Relaxed structures: Hf2Ti2S5Se3

One point defect at a time was put into Hf2Ti2S5Se3: S vacancy (site 2 of 5); S vacancy (site 4 of 5); Cu interstitial. The perfect cell has 24 atoms. Its lattice was held, and the atoms relaxed.

Hf2Ti2S5Se3 (Pm), relaxed in r2SCAN+D3(BJ):
{"group": "Pm", "cell": {"a": 6.181, "b": 3.571, "c": 11.87, "beta": 90.75}, "sites": [["Hf", "1a", 0.0007, 0, 0.9975], ["Hf", "1b", 0.5014, 0.5, 0.5069], ["S", "1a", 0.6783, 0, 0.6241], ["S", "1b", 0.1579, 0.5, 0.6193], ["S", "1b", 0.1815, 0.5, 0.116], ["S", "1b", 0.8214, 0.5, 0.8795], ["S", "1b", 0.838, 0.5, 0.3873], ["Se", "1a", 0.3179, 0, 0.3702], ["Se", "1a", 0.3436, 0, 0.8668], ["Se", "1a", 0.662, 0, 0.1304], ["Ti", "1a", 0.9965, 0, 0.5032], ["Ti", "1b", 0.5006, 0.5, 0.9988]]}

Hf2Ti2S5Se3 (Pm), relaxed in rVV10:
{"group": "Pm", "cell": {"a": 6.251, "b": 3.609, "c": 11.888, "beta": 90.87}, "sites": [["Hf", "1a", 0.0009, 0, 0.9973], ["Hf", "1b", 0.5025, 0.5, 0.5079], ["S", "1a", 0.6783, 0, 0.626], ["S", "1b", 0.1579, 0.5, 0.6205], ["S", "1b", 0.1822, 0.5, 0.1172], ["S", "1b", 0.8205, 0.5, 0.8782], ["S", "1b", 0.8367, 0.5, 0.386], ["Se", "1a", 0.3166, 0, 0.3677], ["Se", "1a", 0.3431, 0, 0.8643], ["Se", "1a", 0.6628, 0, 0.1332], ["Ti", "1a", 0.9978, 0, 0.5027], ["Ti", "1b", 0.5007, 0.5, 0.999]]}

A neutral S vacancy (site 2 of 5) in Hf2Ti2S5Se3 (Pm), 24-atom cell, relaxed in r2SCAN+D3(BJ) (doubtful: the cell, or its vacuum, may be too small for this result):
23
Lattice="-6.1811 3.5713 0.0408 6.1811 3.5713 -0.0408 0.0768 -3.5713 -11.87" pbc="T T T"
Hf 0.091 0 -11.85
Ti -2.996 -1.786 -11.822
Hf -6.09 0 -11.81
Ti -3.004 1.786 -11.831
S 1.199 -1.786 -10.455
S 1.197 1.786 -10.449
Se -2.017 0.008 -10.267
Se 4.164 -0.008 -10.308
S 2.032 -0.088 -7.422
S 5.195 1.786 -7.428
S 2.032 3.659 -7.422
Hf 3.046 1.786 -6.113
Ti 0.118 -0.267 -5.892
Ti 0.118 3.839 -5.892
Hf -3.198 1.786 -5.834
S 0.827 1.786 -4.888
Se -1.949 -0.017 -4.439
Se -1.949 3.589 -4.439
S -5.089 1.786 -4.343
Se 2.133 3.569 -1.558
Se -4.048 3.573 -1.518
S -1.089 1.786 -1.375
S -1.082 5.357 -1.384

A neutral S vacancy (site 2 of 5) in Hf2Ti2S5Se3 (Pm), 24-atom cell, relaxed in rVV10 (doubtful: the cell, or its vacuum, may be too small for this result):
23
Lattice="-6.2504 3.6088 0.0473 6.2504 3.6088 -0.0473 0.09 -3.6088 -11.8878" pbc="T T T"
Ti 3.203 -1.804 -11.904
Hf 0.108 0.009 -11.866
Hf 0.108 3.6 -11.866
Ti -2.987 -1.804 -11.814
S 1.235 -1.804 -10.457
S 1.216 1.804 -10.445
Se 4.225 -0.009 -10.293
Se -2.025 0.009 -10.246
S 2.049 -0.078 -7.462
S 5.268 1.804 -7.459
S 2.049 3.687 -7.462
Hf 3.093 1.804 -6.14
Ti 0.128 -0.245 -5.906
Hf -3.228 1.804 -5.861
Ti 0.128 3.854 -5.906
S 0.853 1.804 -4.861
Se -1.967 -0.014 -4.42
S -5.155 1.804 -4.352
Se -1.967 3.623 -4.42
Se 2.155 3.604 -1.591
Se -4.095 3.613 -1.544
S -1.114 1.804 -1.384
S -1.088 5.413 -1.402

A neutral S vacancy (site 4 of 5) in Hf2Ti2S5Se3 (Pm), 24-atom cell, relaxed in r2SCAN+D3(BJ):
23
Lattice="-6.1811 3.5713 0.0408 6.1811 3.5713 -0.0408 0.0768 -3.5713 -11.87" pbc="T T T"
Ti 3.178 1.786 -11.866
S 1.16 1.786 -10.438
Se -2.035 0.029 -10.283
Se 4.146 -0.029 -10.323
S 2.011 -0.005 -7.423
S 5.23 1.786 -7.373
S 2.011 3.576 -7.423
S -0.955 1.786 -7.328
Ti 0.036 0.003 -5.958
Hf -3.091 1.786 -5.985
Hf 3.094 1.786 -6.036
Ti 0.036 3.568 -5.958
S 1.012 1.786 -4.592
S -5.172 1.786 -4.544
Se -1.969 -0.001 -4.367
Se -1.969 3.573 -4.367
Se -4.069 3.589 -1.491
Se 2.112 3.553 -1.532
S -1.029 5.357 -1.443
S -1.061 1.786 -1.328
Ti -2.984 5.357 -0.053
Hf -0.013 3.627 -0.014
Hf -0.013 7.087 -0.014

A neutral S vacancy (site 4 of 5) in Hf2Ti2S5Se3 (Pm), 24-atom cell, relaxed in rVV10:
23
Lattice="-6.2504 3.6088 0.0473 6.2504 3.6088 -0.0473 0.09 -3.6088 -11.8878" pbc="T T T"
Ti 3.231 1.804 -11.856
S 1.19 1.804 -10.437
Se -2.039 0.031 -10.26
Se 4.212 -0.031 -10.308
S 2.036 -0.006 -7.462
S 2.036 3.614 -7.462
S -0.963 1.804 -7.354
S 5.293 1.804 -7.408
Hf 3.128 1.804 -6.065
Ti 0.035 0.005 -5.969
Hf -3.13 1.804 -6.003
Ti 0.035 3.604 -5.969
S 1.031 1.804 -4.59
S -5.222 1.804 -4.532
Se -1.985 -0.002 -4.348
Se -1.985 3.61 -4.348
Se 2.137 3.584 -1.552
Se -4.114 3.634 -1.504
S -1.042 5.413 -1.463
S -1.066 1.804 -1.337
Ti -2.992 5.413 -0.054
Hf -0.018 3.674 -0.017
Hf -0.018 7.153 -0.017

A neutral Cu interstitial in Hf2Ti2S5Se3 (Pm), 24-atom cell, relaxed in r2SCAN+D3(BJ):
25
Lattice="-6.1811 3.5713 0.0408 6.1811 3.5713 -0.0408 0.0768 -3.5713 -11.87" pbc="T T T"
Ti -2.934 -1.749 -11.808
Hf -6.044 0 -11.792
Hf 0.113 0 -11.802
Ti -2.935 1.748 -11.808
S 1.248 -1.785 -10.442
S 1.248 1.785 -10.442
Se 4.199 0 -10.318
Se -1.982 0 -10.233
S 2.17 0 -7.504
S 5.343 1.771 -7.466
S 2.147 3.571 -7.461
S -0.839 1.801 -7.425
Ti 0.148 0 -6.19
Hf 3.231 1.784 -6.075
Hf -2.95 1.788 -6.034
Ti 0.179 3.571 -6.011
S 1.11 1.727 -4.646
S -5.071 1.845 -4.605
Se -1.756 0 -4.41
Se -1.84 3.571 -4.414
Cu 2.097 3.571 -3.856
Se -4.005 3.571 -1.516
Se 2.165 3.571 -1.51
S -1.038 1.794 -1.362
S -1.038 5.348 -1.362

A neutral Cu interstitial in Hf2Ti2S5Se3 (Pm), 24-atom cell, relaxed in rVV10:
25
Lattice="-6.2504 3.6088 0.0473 6.2504 3.6088 -0.0473 0.09 -3.6088 -11.8878" pbc="T T T"
Ti -2.951 -1.764 -11.805
Hf -6.101 -0.001 -11.795
Hf 0.125 0 -11.803
Ti -2.955 1.758 -11.809
S 1.276 -1.807 -10.431
S 1.275 1.806 -10.431
Se 4.261 0.001 -10.299
Se -1.993 0 -10.203
S 2.208 0.001 -7.549
S -0.849 1.826 -7.467
S 5.401 1.784 -7.514
S 2.174 3.609 -7.498
Ti 0.148 0.001 -6.261
Hf 3.27 1.805 -6.092
Hf -2.981 1.805 -6.044
Ti 0.197 3.61 -6.021
S 1.119 1.731 -4.655
S -5.131 1.879 -4.608
Se -1.741 0.001 -4.398
Se -1.853 3.609 -4.395
Cu 2.131 3.609 -3.883
Se -4.05 3.609 -1.535
Se 2.19 3.609 -1.51
S -1.053 1.814 -1.366
S -1.052 5.402 -1.366
